Relaxed structures: Ca2ScSbO6

Films of Ca2ScSbO6 with (010) faces were cut to different thicknesses. Each has the bulk's composition, and bare surfaces. The in-plane lattice was held at the bulk's, and all atoms relaxed.

Ca2ScSbO6 (P21/c), relaxed in HSE06:
{"group": "P2_1/c", "cell": {"a": 5.488, "b": 5.635, "c": 9.575, "beta": 124.95}, "sites": [["Ca", "4e", 0.2621, 0.5487, 0.2497], ["O", "4e", 0.1629, 0.5329, 0.7578], ["O", "4e", 0.2588, 0.1978, 0.5485], ["O", "4e", 0.3573, 0.712, 0.5515], ["Sb", "2d", 0.5, 0, 0.5], ["Sc", "2a", 0, 0, 0]]}

Ca2ScSbO6 (P21/c), relaxed in r2SCAN+D3(BJ)-ATM:
{"group": "P2_1/c", "cell": {"a": 5.476, "b": 5.631, "c": 9.557, "beta": 124.95}, "sites": [["Ca", "4e", 0.237, 0.5504, 0.2497], ["O", "4e", 0.1594, 0.6971, 0.9508], ["O", "4e", 0.2547, 0.2106, 0.948], ["O", "4e", 0.3538, 0.533, 0.7573], ["Sb", "2d", 0.5, 0, 0.5], ["Sc", "2a", 0, 0, 0]]}

The (010) surface of Ca2ScSbO6 (P21/c), 5.6 Å film, relaxed in HSE06:
20
Lattice="5.4886 -0.0009 0 -0.0017 7.8484 0 0 0 18.1762" pbc="T T F"
O 3.966 3.828 6.654
O 3.795 0.124 6.795
Ca 2.967 5.936 7.152
Ca 2.679 1.981 7.457
O 0.395 2.026 7.596
Sc 5.275 0.075 7.983
Sb 5.335 3.872 7.96
O 5.029 5.814 8.157
O 1.726 4.233 8.301
O 1.757 7.424 8.543
O 4.502 3.499 9.634
O 4.471 0.308 9.875
O 2.286 1.89 10.019
Sc 2.53 3.999 10.193
Sb 2.59 7.797 10.216
O 3.138 5.95 10.58
Ca 5.423 5.904 10.719
Ca 0.224 2.012 11.024
O 1.05 4.049 11.381
O 1.221 7.753 11.522

The (010) surface of Ca2ScSbO6 (P21/c), 5.6 Å film, relaxed in PBEsol:
20
Lattice="5.4739 0 0 -0.0004 7.8358 0 0 0 18.1762" pbc="T T F"
O 3.941 3.826 6.629
O 3.758 0.135 6.834
Ca 2.959 5.934 7.158
Ca 2.691 2 7.508
O 0.426 2.009 7.56
Sb 5.325 3.863 7.94
Sc 5.264 0.086 7.988
O 4.996 5.815 8.168
O 1.746 4.236 8.302
O 1.735 7.356 8.568
O 4.473 3.439 9.608
O 4.483 0.318 9.874
O 2.259 1.897 10.009
Sc 2.527 4.004 10.189
Sb 2.588 7.78 10.236
O 3.162 5.927 10.617
Ca 5.428 5.918 10.668
Ca 0.222 2.016 11.018
O 1.021 4.053 11.343
O 1.204 7.744 11.547

The (010) surface of Ca2ScSbO6 (P21/c), 5.6 Å film, relaxed in r2SCAN:
20
Lattice="5.489 -0.0002 0 -0.0007 7.8531 0 0 0 18.1762" pbc="T T F"
O 3.955 3.828 6.648
O 3.784 0.128 6.794
Ca 2.959 5.94 7.149
Ca 2.691 1.987 7.493
O 0.407 2.025 7.583
Sb 5.339 3.875 7.948
Sc 5.28 0.078 7.969
O 5.025 5.821 8.153
O 1.734 4.242 8.315
O 1.757 7.415 8.552
O 4.502 3.488 9.624
O 4.479 0.315 9.861
O 2.281 1.894 10.023
Sc 2.535 4.004 10.207
Sb 2.594 7.801 10.228
O 3.151 5.952 10.593
Ca 5.435 5.914 10.683
Ca 0.215 2.014 11.027
O 1.04 4.055 11.382
O 1.21 7.754 11.528

The (010) surface of Ca2ScSbO6 (P21/c), 5.6 Å film, relaxed in r2SCAN+D3(BJ)-ATM:
20
Lattice="5.4766 0.0004 0 0.0002 7.8361 0 0 0 18.1762" pbc="T T F"
O 3.947 3.821 6.644
O 3.773 0.129 6.794
Ca 2.949 5.928 7.146
Ca 2.689 1.986 7.499
O 0.41 2.02 7.577
Sb 5.328 3.867 7.946
Sc 5.269 0.078 7.968
O 5.011 5.809 8.155
O 1.733 4.235 8.318
O 1.753 7.392 8.557
O 4.491 3.474 9.619
O 4.471 0.317 9.858
O 2.272 1.891 10.021
Sc 2.53 3.996 10.208
Sb 2.59 7.785 10.23
O 3.149 5.938 10.599
Ca 5.427 5.904 10.677
Ca 0.21 2.01 11.03
O 1.035 4.047 11.383
O 1.208 7.739 11.532

The (010) surface of Ca2ScSbO6 (P21/c), 8.5 Å film, relaxed in HSE06:
30
Lattice="5.4886 -0.0009 0 -0.0017 7.8484 0 0 0 20.9935" pbc="T T F"
O 3.841 3.757 6.749
O 3.663 0.087 6.758
O 0.519 2.036 7.379
Ca 2.895 5.923 7.426
Sc 5.318 0.087 7.652
Ca 2.754 1.909 7.759
Sb 5.399 3.83 7.811
O 5.249 5.81 7.753
O 1.661 4.199 8.622
O 1.688 7.486 8.865
O 4.396 0.342 9.437
O 4.5 3.518 9.478
Ca 0.083 6.002 10.135
O 2.241 1.916 10.388
Sb 2.744 0 10.497
Sc 2.743 3.924 10.497
O 3.246 5.931 10.605
Ca 5.404 1.846 10.859
O 0.987 4.329 11.516
O 1.091 7.505 11.557
O 3.799 0.362 12.129
O 3.826 3.649 12.371
O 0.238 2.038 13.24
Sb 0.088 4.017 13.182
Ca 2.733 5.938 13.235
Sc 0.169 7.76 13.342
Ca 2.592 1.925 13.568
O 4.967 5.812 13.615
O 1.645 4.091 14.245
O 1.824 7.761 14.235

The (010) surface of Ca2ScSbO6 (P21/c), 8.5 Å film, relaxed in PBEsol:
30
Lattice="5.4739 0 0 -0.0004 7.8358 0 0 0 20.9935" pbc="T T F"
O 3.636 0.099 6.782
O 3.798 3.746 6.752
O 0.544 2.023 7.36
Ca 2.888 5.922 7.434
Sc 5.307 0.096 7.649
O 5.221 5.819 7.743
Ca 2.754 1.908 7.809
Sb 5.384 3.823 7.799
O 1.663 4.218 8.642
O 1.681 7.451 8.856
O 4.404 0.36 9.435
O 4.484 3.496 9.483
Ca 0.095 5.982 10.115
O 2.207 1.923 10.375
Sb 2.737 0 10.497
Sc 2.737 3.918 10.497
O 3.267 5.913 10.619
Ca 5.379 1.854 10.879
O 0.99 4.34 11.511
O 1.07 7.476 11.558
O 3.793 0.385 12.137
O 3.81 3.618 12.351
Sb 0.089 4.013 13.194
Ca 2.72 5.928 13.184
O 0.253 2.016 13.25
Sc 0.166 7.74 13.345
Ca 2.586 1.914 13.559
O 4.929 5.813 13.634
O 1.675 4.09 14.241
O 1.838 7.737 14.211

The (010) surface of Ca2ScSbO6 (P21/c), 8.5 Å film, relaxed in r2SCAN:
30
Lattice="5.489 -0.0002 0 -0.0007 7.8531 0 0 0 20.9935" pbc="T T F"
O 3.821 3.755 6.75
O 3.65 0.095 6.76
O 0.529 2.036 7.371
Ca 2.886 5.928 7.425
Sc 5.319 0.091 7.639
O 5.246 5.82 7.738
Ca 2.758 1.911 7.797
Sb 5.399 3.834 7.797
O 1.659 4.213 8.636
O 1.686 7.483 8.862
O 4.4 0.352 9.431
O 4.499 3.516 9.471
Ca 0.091 5.997 10.124
O 2.23 1.919 10.385
Sb 2.745 0 10.497
Sc 2.744 3.926 10.497
O 3.258 5.934 10.609
Ca 5.397 1.856 10.87
O 0.99 4.337 11.522
O 1.088 7.501 11.562
O 3.802 0.37 12.131
O 3.83 3.64 12.358
Sb 0.089 4.019 13.197
Ca 2.73 5.941 13.197
O 0.242 2.033 13.255
Sc 0.169 7.761 13.355
Ca 2.602 1.925 13.569
O 4.959 5.817 13.623
O 1.667 4.097 14.244
O 1.838 7.758 14.233

The (010) surface of Ca2ScSbO6 (P21/c), 8.5 Å film, relaxed in r2SCAN+D3(BJ)-ATM:
30
Lattice="5.4766 0.0004 0 0.0002 7.8361 0 0 0 20.9935" pbc="T T F"
O 3.638 0.096 6.765
O 3.808 3.748 6.755
O 0.532 2.031 7.37
Ca 2.877 5.915 7.432
Sc 5.309 0.092 7.639
O 5.239 5.809 7.738
Ca 2.755 1.908 7.811
Sb 5.388 3.826 7.798
O 1.655 4.205 8.644
O 1.681 7.468 8.865
O 4.39 0.355 9.431
O 4.489 3.506 9.472
Ca 0.093 5.983 10.122
O 2.222 1.916 10.388
Sb 2.738 0 10.497
Sc 2.738 3.918 10.497
O 3.255 5.921 10.606
Ca 5.383 1.854 10.872
O 0.988 4.33 11.522
O 1.087 7.481 11.563
O 3.796 0.369 12.129
O 3.822 3.632 12.35
Sb 0.089 4.011 13.195
Ca 2.722 5.929 13.183
O 0.238 2.027 13.256
Sc 0.168 7.744 13.355
Ca 2.6 1.921 13.561
O 4.945 5.805 13.624
O 1.668 4.089 14.238
O 1.839 7.741 14.229

The (010) surface of Ca2ScSbO6 (P21/c), 11.3 Å film, relaxed in HSE06:
40
Lattice="5.4886 -0.0009 0 -0.0017 7.8484 0 0 0 23.8109" pbc="T T F"
O 3.833 3.776 6.727
O 3.66 0.099 6.78
O 0.502 2.049 7.374
Ca 2.887 5.934 7.418
Sc 5.311 0.093 7.694
Ca 2.741 1.934 7.712
Sb 5.387 3.849 7.798
O 5.229 5.822 7.77
O 1.648 4.212 8.617
O 1.676 7.463 8.857
O 4.407 0.357 9.48
O 4.505 3.555 9.469
Ca 0.079 5.956 10.207
O 2.219 1.915 10.292
Sb 2.724 0.022 10.468
Sc 2.715 3.896 10.472
O 3.232 5.946 10.604
Ca 5.428 1.934 10.876
O 1.131 7.495 11.604
O 1.045 4.319 11.675
O 3.79 0.394 12.136
O 3.877 3.571 12.206
Ca 2.683 5.859 12.935
O 0.489 2.022 13.207
Sb 5.468 3.945 13.343
Sc 5.458 7.82 13.339
O 4.962 5.839 13.519
Ca 2.825 2.032 13.604
O 1.662 4.282 14.331
O 1.76 7.48 14.342
O 4.421 3.538 14.954
O 4.393 0.288 15.194
O 2.485 1.898 16.041
Sb 2.642 7.774 16.013
Sc 2.566 4.018 16.117
Ca 5.484 5.857 16.099
Ca 0.144 2.01 16.393
O 3.245 5.972 16.437
O 0.915 4.024 17.031
O 1.087 7.701 17.084

The (010) surface of Ca2ScSbO6 (P21/c), 11.3 Å film, relaxed in PBEsol:
40
Lattice="5.4739 0 0 -0.0004 7.8358 0 0 0 23.8109" pbc="T T F"
O 3.788 3.765 6.731
O 3.63 0.109 6.807
O 0.523 2.033 7.355
Ca 2.879 5.93 7.431
Sc 5.299 0.1 7.689
Ca 2.738 1.933 7.764
Sb 5.371 3.841 7.786
O 5.202 5.83 7.76
O 1.651 4.227 8.636
O 1.666 7.425 8.853
O 4.419 0.372 9.48
O 4.493 3.534 9.476
Ca 0.095 5.941 10.181
O 2.191 1.921 10.27
Sb 2.72 0.02 10.47
Sc 2.71 3.892 10.475
O 3.256 5.925 10.609
Ca 5.411 1.936 10.886
O 1.119 7.46 11.612
O 1.047 4.329 11.663
O 3.784 0.411 12.147
O 3.856 3.543 12.199
Ca 2.674 5.854 12.925
O 0.519 2.007 13.202
Sb 5.457 3.938 13.341
Sc 5.447 7.81 13.336
O 4.928 5.838 13.541
Ca 2.833 2.023 13.629
O 1.682 4.29 14.331
O 1.755 7.452 14.334
O 4.403 3.507 14.958
O 4.388 0.309 15.175
Ca 0.001 5.851 16.047
Sb 2.634 7.759 16.025
O 2.465 1.912 16.05
Sc 2.562 4.018 16.122
Ca 0.142 2.012 16.38
O 3.26 5.951 16.456
O 0.893 4.027 17.004
O 1.051 7.683 17.08

The (010) surface of Ca2ScSbO6 (P21/c), 11.3 Å film, relaxed in r2SCAN:
40
Lattice="5.489 -0.0002 0 -0.0007 7.8531 0 0 0 23.8109" pbc="T T F"
O 3.813 3.773 6.728
O 3.647 0.105 6.779
O 0.511 2.047 7.365
Ca 2.879 5.937 7.417
Sc 5.314 0.096 7.675
Ca 2.746 1.934 7.751
Sb 5.388 3.852 7.782
O 5.228 5.831 7.751
O 1.646 4.225 8.63
O 1.675 7.46 8.853
O 4.414 0.366 9.47
O 4.506 3.554 9.462
Ca 0.091 5.954 10.187
O 2.214 1.918 10.283
Sb 2.728 0.02 10.467
Sc 2.719 3.901 10.474
O 3.248 5.947 10.601
Ca 5.429 1.938 10.875
O 1.131 7.491 11.605
O 1.047 4.328 11.674
O 3.791 0.401 12.137
O 3.876 3.564 12.206
Ca 2.684 5.865 12.935
O 0.504 2.021 13.209
Sb 5.472 3.947 13.344
Sc 5.463 7.827 13.337
O 4.958 5.844 13.528
Ca 2.836 2.027 13.624
O 1.669 4.292 14.341
O 1.761 7.48 14.348
O 4.42 3.533 14.958
O 4.391 0.298 15.181
Sb 2.643 7.779 16.029
O 2.484 1.904 16.06
Sc 2.569 4.023 16.136
Ca 0.001 5.86 16.06
Ca 0.135 2.01 16.394
O 3.256 5.973 16.446
O 0.903 4.031 17.032
O 1.068 7.7 17.083

The (010) surface of Ca2ScSbO6 (P21/c), 11.3 Å film, relaxed in r2SCAN+D3(BJ)-ATM:
40
Lattice="5.4766 0.0004 0 0.0002 7.8361 0 0 0 23.8109" pbc="T T F"
O 3.8 3.765 6.736
O 3.636 0.105 6.786
O 0.515 2.042 7.369
Ca 2.87 5.924 7.427
Sc 5.304 0.096 7.678
Ca 2.743 1.929 7.769
Sb 5.377 3.844 7.787
O 5.219 5.82 7.755
O 1.643 4.217 8.641
O 1.671 7.444 8.858
O 4.404 0.368 9.473
O 4.496 3.544 9.467
Ca 0.093 5.94 10.189
O 2.206 1.915 10.287
Sb 2.722 0.021 10.47
Sc 2.713 3.893 10.478
O 3.245 5.934 10.603
Ca 5.416 1.935 10.879
O 1.128 7.473 11.605
O 1.044 4.32 11.673
O 3.782 0.403 12.138
O 3.867 3.555 12.206
Ca 2.678 5.853 12.932
O 0.506 2.016 13.208
Sb 5.46 3.939 13.341
Sc 5.451 7.812 13.333
O 4.944 5.833 13.524
Ca 2.831 2.022 13.622
O 1.666 4.286 14.338
O 1.758 7.462 14.344
O 4.409 3.526 14.953
O 4.381 0.3 15.17
Ca 0.005 5.847 16.042
Sb 2.638 7.762 16.024
O 2.481 1.901 16.056
Sc 2.566 4.014 16.133
Ca 0.132 2.005 16.384
O 3.253 5.961 16.442
O 0.898 4.023 17.025
O 1.062 7.683 17.074
